Trigonal LaNi3B4O12 from first principles

The starting structure is that of LaFe3B4O12 (R32), with Fe replaced by Ni.

VASP relaxed the atoms and the lattice in PBE+U, with PBE PAW potentials (B, O, Ni_pv, La), a 520 eV cutoff, Gaussian smearing of 0.05 eV, U = 6.2 eV on Ni d and 4×4×4 k-points along the computed cell's own vectors. r2SCAN was run once at that geometry, with no U, from the same starting spins. The spins are collinear and spin–orbit coupling is left out, so no moment has an orbital part. An atom's moment is the part within a sphere round it, so the atoms' moments needn't add up to the cell's. In a test, such moments on V to Ni lay typically 0.2 to 0.4 μB from measured ordered moments. In a test, a search of spin orders like the one below ended with antiparallel spins for three in four known antiferromagnets, and with parallel ones for seven in eight ferromagnets.

Computing times, on virtual CPUs of a shared Intel Xeon server
Method | k-points | Work | Runs | Total CPU time
PBE+U (VASP) | 4×4×4 | 1 cell of 20 atoms, relaxed | 8 | 4.2 h
r2SCAN (VASP) | 4×4×4 | 1 cell of 20 atoms, fixed geometry | 1 | 25 min
A total includes any relaxation, mostly from another method's geometry, and further runs for band edges, spin states, other properties or references, whose cells and meshes can differ.

In a metal, r2SCAN tends to overstate moments. The PBE+U formation energy is against the pure elements, each relaxed by the same method but with no U on Ni. It includes the fitted corrections of Wang et al. (2021) that the Materials Project uses: −0.687 eV for each O and −2.541 eV for each Ni. In a test on known compounds, such values lay typically 0.05 eV per atom from measured enthalpies, and over 0.18 in one case of ten. It doesn't show whether the crystal is stable against other compounds.

The crystal is trigonal, R32 (No. 155, hexagonal axes), with a = 9.646 Å, c = 7.840 Å. These and the sites are of the conventional cell, and the computed one has 20 atoms.

Element | Site | Position | Spin moment in PBE+U (μB) | Spin moment in r2SCAN (μB)
B | 9e | 0, 0.5596, 1/2 | 0.02 | 0.02
B | 3b | 0, 0, 1/2 | 0.04 | 0.04
O | 18f | 0.1877, 0.2164, 0.1862 | −0.11 | −0.04
O | 9e | 0, 0.1426, 1/2 | −0.21 | −0.12
O | 9e | 0, 0.4155, 1/2 | −0.17 | −0.08
Ni | 9d | 0, 0.4435, 0 | 1.67 | 1.28
La | 3a | 0, 0, 0 | 0.00 | 0.01

Net spin moment of the 20-atom cell: PBE+U gives 3.00 μB, r2SCAN gives 3.00 μB
Formation energy: PBE+U gives −2.272 eV/atom
Volume: PBE+U gives 10.53 Å³ per atom

In PBE+U the state given has parallel spins, and no gap or one of under 0.1 eV. Its spins started with sizes of 1 μB on Ni. The crystal was first relaxed from a start with parallel spins, and one other pattern of signs was then tried at that geometry. The first state is the one given. The other had antiparallel spins that don't cancel, with a net moment of 1.01 μB for this cell, and lay 55 meV per atom of Ni above it. An order that wasn't tried may lie lower. The relaxation kept the symmetry of the atoms and their starting spins. Any distortions of under 0.02 Å were then averaged out.